Y2Ag4In3 (P-3m1)

Y2Ag4In3 was built from Y2Pd4In3 (P-3m1) by replacing Pd by Ag.

Method
We optimised the atoms and lattice with plane-wave r2SCAN in VASP, keeping the symmetry. We then ran the hybrid HSE12 (VASP) on the result. For comparison we relaxed it with PBEsol (GPAW) and the machine-learned potential SevenNet-l3i5.

Computing times, on virtual CPUs of a shared Intel Xeon server
Method | k-points | One run
r2SCAN (VASP) | 8×8×4 | not given
PBEsol (GPAW) | 8×8×4 | 90 s on 6 CPUs
HLE17 (VASP) | 8×8×4 | not given
r2SCAN+rVV10 (VASP) | 8×8×4 | not given
HSE06 (VASP) | 8×8×4 | not given
HSE12 (VASP) | 8×8×4 | not given
SevenNet-l3i5 | n/a | under 1 s on 1 CPU
One run is the wall time to compute the 9-atom cell from scratch, at fixed geometry with those k-points, plus any analysis of its bands, orbitals and charges, which differs between methods. HSE06 (VASP) takes its exact exchange from every second k-point along each axis. HSE12 (VASP) takes its exact exchange from every second k-point along each axis.

A machine-learned potential finds that this structure, once disturbed, distorts and gains at least 9 meV per atom. HSE12 tends to make a metal's bands too wide and its moments too large, so a GGA is often nearer to measurement. HSE12 is a refit of the screened hybrid HSE06, with more exact exchange. The density of states is a broadened average over interpolated bands, and can be 20% or more from the value at the Fermi level itself.

Structure
data_Y2Ag4In3
_symmetry_space_group_name_H-M 'P-3m1'
_symmetry_Int_Tables_number 164
_cell_length_a 4.929
_cell_length_b 4.929
_cell_length_c 9.245
_cell_angle_alpha 90
_cell_angle_beta 90
_cell_angle_gamma 120
loop_
_atom_site_label
_atom_site_fract_x
_atom_site_fract_y
_atom_site_fract_z
Y1 0.3333 0.6667 0.2173
Ag1 0 0 0.3416
Ag2 0.6667 0.3333 0.1025
In1 0 0 0
In2 0.6667 0.3333 0.4226

Properties
Property | Method and value
Formation energy (eV/atom) | r2SCAN gives −0.338, PBEsol gives −0.342, SevenNet-l3i5 gives −0.321
Volume per atom (Å³) | r2SCAN gives 21.61, PBEsol gives 20.84, SevenNet-l3i5 gives 22.25
Density of states at E_F (states/eV per atom) | r2SCAN gives 0.31, PBEsol gives 0.33, HSE12 gives 0.23

It has no band gap in r2SCAN. It has none in HSE06 or HSE12 either.

Stability
At 0 K, SevenNet-l3i5 finds a vibration that is very soft or unstable.